Relaxed structures: La3InN

Biaxial strain was applied to La3InN in the (001) plane. Positive strain is tensile. The atoms and the rest of the lattice relaxed, so that the only stress is the imposed one.

La3InN (Pm-3m), -1% biaxial strain in the (001) plane, relaxed in r2SCAN (VASP):
{"group": "P4/mmm", "cell": {"a": 5.087, "c": 5.167}, "sites": [["In", "1a", 0, 0, 0], ["La", "1c", 0.5, 0.5, 0], ["La", "2e", 0, 0.5, 0.5], ["N", "1d", 0.5, 0.5, 0.5]]}

La3InN (Pm-3m), -1% biaxial strain in the (001) plane, relaxed in PBEsol (VASP):
{"group": "P4/mmm", "cell": {"a": 5.013, "c": 5.09}, "sites": [["In", "1a", 0, 0, 0], ["La", "1c", 0.5, 0.5, 0], ["La", "2e", 0, 0.5, 0.5], ["N", "1d", 0.5, 0.5, 0.5]]}

La3InN (Pm-3m), -1% biaxial strain in the (001) plane, relaxed in optB88-vdW (CP2K):
{"group": "P4/mmm", "cell": {"a": 5.116, "c": 5.196}, "sites": [["In", "1a", 0, 0, 0], ["La", "1c", 0.5, 0.5, 0], ["La", "2e", 0, 0.5, 0.5], ["N", "1d", 0.5, 0.5, 0.5]]}

La3InN (Pm-3m), -2% biaxial strain in the (001) plane, relaxed in r2SCAN (VASP):
{"group": "P4/mmm", "cell": {"a": 5.035, "c": 5.197}, "sites": [["In", "1a", 0, 0, 0], ["La", "1c", 0.5, 0.5, 0], ["La", "2e", 0, 0.5, 0.5], ["N", "1d", 0.5, 0.5, 0.5]]}

La3InN (Pm-3m), -2% biaxial strain in the (001) plane, relaxed in PBEsol (VASP):
{"group": "P4/mmm", "cell": {"a": 4.962, "c": 5.117}, "sites": [["In", "1a", 0, 0, 0], ["La", "1c", 0.5, 0.5, 0], ["La", "2e", 0, 0.5, 0.5], ["N", "1d", 0.5, 0.5, 0.5]]}

La3InN (Pm-3m), -2% biaxial strain in the (001) plane, relaxed in optB88-vdW (CP2K):
{"group": "P4/mmm", "cell": {"a": 5.064, "c": 5.226}, "sites": [["In", "1a", 0, 0, 0], ["La", "1c", 0.5, 0.5, 0], ["La", "2e", 0, 0.5, 0.5], ["N", "1d", 0.5, 0.5, 0.5]]}

La3InN (Pm-3m), -3% biaxial strain in the (001) plane, relaxed in r2SCAN (VASP):
{"group": "P4/mmm", "cell": {"a": 4.984, "c": 5.229}, "sites": [["In", "1a", 0, 0, 0], ["La", "1c", 0.5, 0.5, 0], ["La", "2e", 0, 0.5, 0.5], ["N", "1d", 0.5, 0.5, 0.5]]}

La3InN (Pm-3m), -3% biaxial strain in the (001) plane, relaxed in PBEsol (VASP):
{"group": "P4/mmm", "cell": {"a": 4.912, "c": 5.146}, "sites": [["In", "1a", 0, 0, 0], ["La", "1c", 0.5, 0.5, 0], ["La", "2e", 0, 0.5, 0.5], ["N", "1d", 0.5, 0.5, 0.5]]}

La3InN (Pm-3m), -3% biaxial strain in the (001) plane, relaxed in optB88-vdW (CP2K):
{"group": "P4/mmm", "cell": {"a": 5.012, "c": 5.258}, "sites": [["In", "1a", 0, 0, 0], ["La", "1c", 0.5, 0.5, 0], ["La", "2e", 0, 0.5, 0.5], ["N", "1d", 0.5, 0.5, 0.5]]}

La3InN (Pm-3m), -3% biaxial strain in the (001) plane, other dimensions held, relaxed in r2SCAN (VASP):
{"group": "P4/mmm", "cell": {"a": 4.984, "c": 5.138}, "sites": [["In", "1a", 0, 0, 0], ["La", "1c", 0.5, 0.5, 0], ["La", "2e", 0, 0.5, 0.5], ["N", "1d", 0.5, 0.5, 0.5]]}

La3InN (Pm-3m), -3% biaxial strain in the (001) plane, other dimensions held, relaxed in PBEsol (VASP):
{"group": "P4/mmm", "cell": {"a": 4.912, "c": 5.064}, "sites": [["In", "1a", 0, 0, 0], ["La", "1c", 0.5, 0.5, 0], ["La", "2e", 0, 0.5, 0.5], ["N", "1d", 0.5, 0.5, 0.5]]}

La3InN (Pm-3m), -3% biaxial strain in the (001) plane, other dimensions held, relaxed in optB88-vdW (CP2K):
{"group": "P4/mmm", "cell": {"a": 5.012, "c": 5.167}, "sites": [["In", "1a", 0, 0, 0], ["La", "1c", 0.5, 0.5, 0], ["La", "2e", 0, 0.5, 0.5], ["N", "1d", 0.5, 0.5, 0.5]]}
